Relaxed structures: Ca2RhIn3

One point defect at a time was put into Ca2RhIn3: Ca vacancy; Rh vacancy; In interstitial. The perfect cell has 36 atoms. Its lattice was held, and the atoms relaxed.

A neutral Ca vacancy in Ca2RhIn3 (P63/mmc), 36-atom cell, relaxed in r2SCAN:
{"group": "R3", "cell": {"a": 10.285, "c": 27.465}, "sites": [["Ca", "3a", 0, 0, 0.0175], ["Ca", "3a", 0, 0, 0.1507], ["Ca", "3a", 0, 0, 0.4756], ["Ca", "3a", 0, 0, 0.6832], ["Ca", "3a", 0, 0, 0.8155], ["Ca", "9b", 0.0002, 0.3184, 0.3168], ["Ca", "9b", 0.0021, 0.3348, 0.1851], ["In", "9b", 0.0001, 0.8309, 0.2529], ["In", "9b", 0.001, 0.8315, 0.5818], ["In", "9b", 0.0017, 0.5066, 0.7496], ["In", "9b", 0.1618, 0.8272, 0.4159], ["In", "9b", 0.1639, 0.668, 0.5832], ["In", "9b", 0.1658, 0.3334, 0.7504], ["Rh", "9b", 0.0008, 0.6674, 0.4996], ["Rh", "9b", 0.001, 0.6529, 0.3333]]}

A neutral Ca vacancy in Ca2RhIn3 (P63/mmc), 36-atom cell, relaxed in PBEsol:
{"group": "R3", "cell": {"a": 10.203, "c": 27.199}, "sites": [["Ca", "3a", 0, 0, 0.0176], ["Ca", "3a", 0, 0, 0.1508], ["Ca", "3a", 0, 0, 0.4759], ["Ca", "3a", 0, 0, 0.6834], ["Ca", "3a", 0, 0, 0.8153], ["Ca", "9b", 0.0003, 0.3215, 0.3164], ["Ca", "9b", 0.0024, 0.3347, 0.1851], ["In", "9b", 0, 0.8313, 0.2535], ["In", "9b", 0.0009, 0.8319, 0.5818], ["In", "9b", 0.0011, 0.5055, 0.7492], ["In", "9b", 0.1621, 0.8281, 0.4158], ["In", "9b", 0.1643, 0.6677, 0.5829], ["In", "9b", 0.1657, 0.3335, 0.7507], ["Rh", "9b", 0.0005, 0.6668, 0.1663], ["Rh", "9b", 0.001, 0.6525, 0.3334]]}

A neutral Rh vacancy in Ca2RhIn3 (P63/mmc), 36-atom cell, relaxed in r2SCAN:
{"group": "R-3", "cell": {"a": 10.285, "c": 27.465}, "sites": [["Ca", "18f", 0.0015, 0.6616, 0.9821], ["Ca", "18f", 0.002, 0.3383, 0.8139], ["In", "18f", 0, 0.1643, 0.2504], ["In", "18f", 0.0001, 0.1641, 0.5835], ["In", "18f", 0.0001, 0.1635, 0.9142], ["Rh", "3b", 0, 0, 0.5], ["Rh", "6c", 0, 0, 0.1686], ["Rh", "6c", 0, 0, 0.3335]]}

A neutral Rh vacancy in Ca2RhIn3 (P63/mmc), 36-atom cell, relaxed in PBEsol:
{"group": "R-3", "cell": {"a": 10.203, "c": 27.199}, "sites": [["Ca", "18f", 0.0012, 0.6612, 0.9819], ["Ca", "18f", 0.0017, 0.3376, 0.8139], ["In", "18f", 0.0001, 0.1638, 0.9147], ["In", "18f", 0.0002, 0.8355, 0.7497], ["In", "18f", 0.0003, 0.1646, 0.5834], ["Rh", "3b", 0, 0, 0.5], ["Rh", "6c", 0, 0, 0.1682], ["Rh", "6c", 0, 0, 0.3334]]}
